Computed properties of MoPb2 (I4/mcm)

This crystal was modelled from MoSn2 (I4/mcm) by replacing Sn by Pb.

Method
Our DFT code relaxed the cell in r2SCAN, with our DFT code's soft PAW datasets, plane waves to 500 eV, Gaussian smearing of 0.1 eV. A copy was also relaxed with the hybrid HSE06 (our DFT code), PBEsol (our DFT code) and the machine-learned potential PET-OMat-S.

Computing times, on virtual CPUs of a shared AMD EPYC server
Method | k-points | One run
r2SCAN (our DFT code) | 8×8×8 | 47 s on 1 CPU
PBEsol (our DFT code) | 8×8×8 | 29 s on 1 CPU
r2SCAN+SOC (our DFT code) | 8×8×8 | 87 s on 1 CPU
mBEEF (VASP) | 8×8×8 | not given
HSE06 (our DFT code) | 7×7×7 | 45 s on 6 CPUs
PET-OMat-S | n/a | under 1 s on 1 CPU
PBEsol+DMFT (w2dynamics) | 8×8×8 | not given
One run is the wall time to compute the 6-atom cell from scratch, at fixed geometry with those k-points, plus any analysis of its bands, orbitals and charges, which differs between methods. DMFT's k-points and times are for primitive cells, which can have fewer atoms, and one run covers its bands and all the iterations of its loop.

HSE06 tends to make a metal's bands too wide and its moments too large, so a GGA is often nearer to measurement. The density of states is a broadened average over interpolated bands, and can be 20% or more from the value at the Fermi level itself.

Structure
The crystal is tetragonal (I4/mcm). Its primitive cell in POSCAR format:
MoPb2
1.0
-3.5209 3.5209 2.7517
3.5209 -3.5209 2.7517
3.5209 3.5209 -2.7517
Mo Pb
2 4
Direct
0.75 0.75 0
0.25 0.25 0
0.1569 0.6569 0.8139
0.8431 0.3431 0.1861
0.6569 0.8431 0.5
0.3431 0.1569 0.5

Properties
Property | Method and value
Formation energy (eV/atom) | r2SCAN gives 0.363, HSE06 gives 0.384, PBEsol gives 0.363, PET-OMat-S gives 0.412
Volume per atom (Å³) | r2SCAN gives 22.74, HSE06 gives 22.27, PBEsol gives 22.18, PET-OMat-S gives 23.30
Bulk modulus (GPa) | HSE06 gives 111, PBEsol gives 107, PET-OMat-S gives 91
Density of states within 0.4 eV of E_F (states/eV per atom) | r2SCAN gives 0.56, HSE06 gives 0.34, PBEsol gives 0.62
Shear modulus (GPa) | HSE06 gives 76, PBEsol gives 65, PET-OMat-S gives 45
Debye temperature from elasticity (K) | HSE06 gives 287, PBEsol gives 265, PET-OMat-S gives 224

It has no band gap in r2SCAN, and the states at the Fermi level are mainly Mo d and Pb p. It has none in HSE06 either. Dynamical mean-field theory (PBEsol+DMFT in w2dynamics; U = 3.2 eV and J = 0.53 eV on Mo d) describes the paramagnet at 600 K. Such results depend on U and J. The paramagnet is a Fermi liquid. It has a mass enhancement of 1.2 and no large unscreened d moment.

Stability
At 0 K, r2SCAN finds no imaginary vibration at the zone centre. In r2SCAN it is unstable against its elements.